CdGePBi (I212121)

This crystal was derived from CdGePAs (I212121) by replacing As by Bi.

r2SCAN: meta-GGA DFT (VASP), gave the structure
PBEsol: plane-wave DFT (VASP), relaxed for itself
PET-OMat-S: machine-learned potential, relaxed for itself

Computing times, on virtual CPUs of a shared AMD EPYC server
Method | k-points | One run
r2SCAN (VASP) | 6×6×6 | not given
r2SCAN (GPAW) | 6×6×6 | 4.1 min on 8 CPUs
PBEsol (VASP) | 6×6×6 | not given
r2SCAN+D3(BJ) (VASP) | 6×6×6 | not given
TASK (VASP) | 6×6×6 | not given
PET-OMat-S | n/a | under 1 s on 1 CPU
One run is the wall time to compute the 8-atom cell from scratch, at fixed geometry with those k-points, plus any analysis of its bands, orbitals and charges, which differs between methods.

The formation energy's elemental references include orthorhombic P.

Orthorhombic, I212121 (No. 24), with a = 5.900 Å, b = 6.284 Å, c = 12.048 Å
P 4b (1/4, 0.454, 0)
Ge 4c (0, 1/4, 0.1148)
Bi 4a (0.256, 0, 1/4)
Cd 4c (0, 1/4, 0.5906)

Property | r2SCAN | PBEsol | PET-OMat-S
Formation energy (eV/atom) | 0.059 | 0.112 | 0.091
Volume per atom (Å³) | 27.92 | 27.37 | 29.06
Bulk modulus (GPa) | n/a | n/a | 43

It has no band gap in r2SCAN.

At 0 K, PET-OMat-S finds no imaginary vibration in a supercell of 64 atoms. In r2SCAN it is unstable against its elements.